Computed properties of Ta5Rh (C2/m)

The starting structure is a calculated one from the Alexandria database (agm003202079).

Our DFT code relaxed the cell in r2SCAN, with our DFT code's soft PAW datasets, plane waves to 500 eV, Gaussian smearing of 0.1 eV. A copy was also relaxed with the hybrid HSE06 (our DFT code) and PBEsol (our DFT code).

Computing times, on virtual CPUs of a shared AMD EPYC server
Method | k-points | One run
r2SCAN (our DFT code) | 13×13×7 | 2.3 min on 1 CPU
PBEsol (our DFT code) | 13×13×7 | 1.8 min on 1 CPU
MS1 (VASP) | 13×13×7 | not given
r2SCAN+rVV10 (our DFT code) | 13×13×7 | 84 s on 1 CPU
HISS (our DFT code) | 11×11×6 | 63 s on 8 CPUs
HSE06 (our DFT code) | 11×11×6 | 61 s on 8 CPUs
PBEsol+DMFT (w2dynamics) | 10×10×6 | not given
One run is the wall time to compute the 6-atom cell from scratch, at fixed geometry with those k-points, plus any analysis of its bands, orbitals and charges, which differs between methods. DMFT's k-points and times are for primitive cells, which can have fewer atoms, and one run covers its bands and all the iterations of its loop.

HSE06 tends to make a metal's bands too wide and its moments too large, so a GGA is often nearer to measurement. The density of states is a broadened average over interpolated bands, and can be 20% or more from the value at the Fermi level itself.

The crystal is monoclinic (C2/m). Its primitive cell in JSON:
{"lattice_angstrom": [[5.1364, -1.6496, -0.0051], [5.1364, 1.6496, -0.0051], [-2.079, 0.0, 6.0909]], "species": ["Rh", "Ta", "Ta", "Ta", "Ta", "Ta"], "fractional": [[0.0, 0.0, 0.5], [0.0, 0.0, 0.0], [0.3351, 0.3351, 0.1693], [0.6649, 0.6649, 0.8307], [0.3349, 0.3349, 0.6659], [0.6651, 0.6651, 0.3341]]}

Formation energy (eV/atom): r2SCAN gives −0.242, HSE06 gives −0.305, PBEsol gives −0.224
Volume per atom (Å³): r2SCAN gives 17.20, HSE06 gives 17.17, PBEsol gives 16.89
Bulk modulus (GPa): PBEsol gives 227
Density of states at E_F (states/eV per atom): r2SCAN gives 0.55, HSE06 gives 0.46, PBEsol gives 0.58
Shear modulus (GPa): PBEsol gives 88
Debye temperature from elasticity (K): PBEsol gives 300

It has no band gap in r2SCAN, and the states at the Fermi level are mainly Ta d. It has none in HISS or HSE06 either. Dynamical mean-field theory (PBEsol+DMFT in w2dynamics; U = 4.5 eV and J = 0.67 eV on Rh d) describes the paramagnet at 600 K. Such results depend on U and J. The paramagnet is a Fermi liquid. It has a mass enhancement of 1.0 and no large unscreened d moment.

At 0 K, r2SCAN finds no imaginary vibration at the zone centre.